Relaxed structures: ZrPbO4

Films of ZrPbO4 were cut with (100) or (110) faces. Each has the bulk's composition, and bare surfaces. Indices refer to the conventional cell of the ordered crystal (I41md). On the tetragonal axes of the simpler crystal in which Zr and Pb aren't told apart, (100) is of the type {110} and (110) is of the type {100}. The in-plane lattice was held at the bulk's, and all atoms relaxed.

The (100) surface of ZrPbO4 (I41md), 10.4 Å film, relaxed in HSE06 (VASP):
36
Lattice="6.9211 0 0 0 6.6669 0 0 0 22.6703" pbc="T T F"
O 3.461 3.287 6.531
O 3.461 0.049 6.631
O 1.287 1.644 7.709
O 5.634 1.644 7.709
Zr 3.461 1.715 7.676
O 1.251 5.049 7.652
Pb 3.461 4.978 7.746
O 5.67 5.049 7.652
Pb 0 3.34 7.884
Zr 0 0.02 8.016
O 3.461 3.344 9.237
O 3.461 0.03 9.261
O 0 3.422 9.973
O 0 6.627 9.961
Pb 3.461 0.005 11.335
Pb 0 1.719 11.335
O 2.063 1.759 11.335
O 4.858 1.759 11.335
Zr 3.461 3.402 11.335
O 2.059 4.947 11.335
O 4.862 4.947 11.335
Zr 0 4.979 11.335
O 0 3.422 12.697
O 0 6.627 12.71
O 3.461 0.03 13.41
O 3.461 3.344 13.433
Zr 0 0.02 14.654
Pb 0 3.34 14.786
Pb 3.461 4.978 14.924
O 1.287 1.644 14.961
O 5.634 1.644 14.961
Zr 3.461 1.715 14.994
O 1.251 5.049 15.018
O 5.67 5.049 15.018
O 3.461 0.049 16.039
O 3.461 3.287 16.139

The (100) surface of ZrPbO4 (I41md), 10.4 Å film, relaxed in PBEsol (VASP):
36
Lattice="6.9366 0 0 0 6.7089 0 0 0 22.6703" pbc="T T F"
O 3.468 3.308 6.511
O 3.468 0.065 6.619
O 1.255 5.102 7.626
O 5.681 5.102 7.626
O 1.301 1.631 7.695
O 5.636 1.631 7.695
Zr 3.468 1.741 7.67
Pb 3.468 5.01 7.751
Pb 0 3.358 7.858
Zr 0 0.025 8.017
O 3.468 0.036 9.236
O 3.468 3.331 9.239
O 0 3.457 9.968
O 0 6.656 9.966
Pb 3.468 0.003 11.335
Pb 0 1.732 11.335
O 2.081 1.78 11.335
O 4.856 1.78 11.335
Zr 3.468 3.426 11.335
Zr 0 5.008 11.335
O 2.065 4.965 11.335
O 4.872 4.965 11.335
O 0 3.457 12.703
O 0 6.656 12.704
O 3.468 0.036 13.435
O 3.468 3.331 13.431
Zr 0 0.025 14.653
Pb 0 3.358 14.812
Pb 3.468 5.01 14.919
O 1.301 1.631 14.976
O 5.636 1.631 14.976
Zr 3.468 1.741 15.001
O 1.255 5.102 15.044
O 5.681 5.102 15.044
O 3.468 0.065 16.051
O 3.468 3.308 16.16

The (100) surface of ZrPbO4 (I41md), 10.4 Å film, relaxed in r2SCAN (VASP):
36
Lattice="6.9468 0 0 0 6.7208 0 0 0 22.6703" pbc="T T F"
O 3.473 3.312 6.508
O 3.473 0.058 6.608
O 1.259 5.103 7.631
O 5.688 5.103 7.631
O 1.299 1.644 7.701
O 5.647 1.644 7.701
Zr 3.473 1.736 7.662
Pb 3.473 5.02 7.738
Pb 0 3.367 7.857
Zr 0 0.023 8.009
O 3.473 0.034 9.241
O 3.473 3.353 9.232
O 0 3.458 9.965
O 0 6.672 9.96
Pb 3.473 0.003 11.335
Pb 0 1.735 11.335
O 2.078 1.778 11.335
O 4.869 1.778 11.335
Zr 3.473 3.431 11.335
Zr 0 5.017 11.335
O 2.068 4.979 11.335
O 4.879 4.979 11.335
O 0 3.458 12.706
O 0 6.672 12.71
O 3.473 0.034 13.43
O 3.473 3.353 13.438
Zr 0 0.023 14.661
Pb 0 3.367 14.813
Pb 3.473 5.02 14.932
O 1.299 1.644 14.969
O 5.647 1.644 14.969
Zr 3.473 1.736 15.009
O 1.259 5.103 15.039
O 5.688 5.103 15.039
O 3.473 0.058 16.062
O 3.473 3.312 16.162

The (110) surface of ZrPbO4 (I41md), 12.3 Å film, relaxed in HSE06 (VASP):
30
Lattice="5.9213 -0.0111 0 -2.1578 5.5142 0 0 0 24.7428" pbc="T T F"
O 5.499 0.344 6.426
O 1.318 3.072 6.44
Pb 2.791 4.141 7.441
Zr 0.862 1.448 7.475
O -1.199 4.884 8.311
O 2.792 2.128 8.353
O -0.262 2.125 8.955
O 1.675 5.018 9.014
Zr 3.897 1.409 9.926
Pb -0.119 4.142 9.921
O 2.206 0.604 10.856
O 4.045 3.263 10.885
O 5.119 0.512 11.418
O 1.14 3.341 11.417
Pb 0.947 1.384 12.371
Zr 2.859 4.18 12.371
O 2.7 2.274 13.326
O -1.379 4.956 13.325
O -0.237 2.274 13.887
O 1.574 4.952 13.858
Pb 3.904 1.391 14.822
Zr -0.1 4.142 14.817
O 4.069 3.38 15.728
O 2.075 0.526 15.788
O 4.986 0.654 16.431
O 0.971 3.373 16.389
Zr 1.037 1.329 17.268
Pb 2.846 4.103 17.302
O 2.385 2.342 18.303
O -1.674 5.25 18.317

The (110) surface of ZrPbO4 (I41md), 12.3 Å film, relaxed in PBEsol (VASP):
30
Lattice="5.9422 0 0 -2.155 5.5377 0 0 0 24.7428" pbc="T T F"
O 5.523 0.368 6.417
O 1.312 3.09 6.428
Pb 2.819 4.155 7.436
Zr 0.863 1.465 7.466
O 2.802 2.114 8.339
O -1.164 4.901 8.256
O -0.266 2.115 8.958
O 1.715 5.057 9.026
Zr 3.911 1.432 9.929
Pb -0.105 4.16 9.908
O 2.214 0.62 10.837
O 4.052 3.288 10.873
O 5.119 0.521 11.424
O 1.159 3.37 11.429
Pb 0.95 1.389 12.371
Zr 2.881 4.212 12.371
O 2.72 2.303 13.314
O -1.37 4.959 13.319
O -0.225 2.288 13.906
O 1.595 4.968 13.87
Pb 3.915 1.41 14.835
Zr -0.084 4.164 14.813
O 4.091 3.432 15.717
O 2.068 0.52 15.785
O 0.954 3.378 16.404
O 4.989 0.693 16.487
Zr 1.052 1.335 17.276
Pb 2.85 4.134 17.307
O 2.403 2.343 18.314
O -1.66 5.28 18.326

The (110) surface of ZrPbO4 (I41md), 12.3 Å film, relaxed in r2SCAN (VASP):
30
Lattice="5.9516 0.0008 0 -2.1577 5.5467 0 0 0 24.7428" pbc="T T F"
O 5.514 0.375 6.411
O 1.309 3.103 6.425
Pb 2.82 4.167 7.424
Zr 0.865 1.465 7.458
O 2.808 2.13 8.335
O -1.178 4.914 8.273
O -0.259 2.127 8.953
O 1.712 5.056 9.017
Zr 3.92 1.428 9.921
Pb -0.108 4.168 9.909
O 2.216 0.62 10.84
O 4.063 3.293 10.872
O 5.134 0.526 11.422
O 1.154 3.374 11.424
Pb 0.953 1.394 12.371
Zr 2.884 4.217 12.371
O 2.725 2.299 13.318
O -1.372 4.975 13.321
O -0.226 2.29 13.903
O 1.595 4.98 13.87
Pb 3.924 1.411 14.833
Zr -0.091 4.171 14.822
O 4.091 3.429 15.725
O 2.076 0.529 15.79
O 0.967 3.389 16.408
O 5.007 0.685 16.47
Zr 1.052 1.337 17.285
Pb 2.861 4.14 17.318
O 2.417 2.345 18.318
O -1.651 5.275 18.332
